Relaxed structures: GeSiO4

One point defect at a time was put into GeSiO4: O vacancy (next to 2 Ge and 1 Si); Ge vacancy. The perfect cell has 24 atoms. Its lattice was held, and the atoms relaxed.

A neutral Ge vacancy in GeSiO4 (Cmmm), 24-atom cell, spin-polarized, relaxed in PBEsol (GPAW):
{"group": "Immm", "cell": {"a": 6.084, "b": 6.141, "c": 11.179}, "sites": [["Ge", "2a", 0, 0, 0], ["Ge", "4i", 0, 0, 0.2613], ["O", "4g", 0, 0.3123, 0], ["O", "4h", 0, 0.3255, 0.5], ["O", "8l", 0, 0.3116, 0.2528], ["O", "8m", 0.2018, 0, 0.127], ["O", "8m", 0.2163, 0, 0.3736], ["Si", "4j", 0, 0.5, 0.1249], ["Si", "4j", 0, 0.5, 0.3737]]}
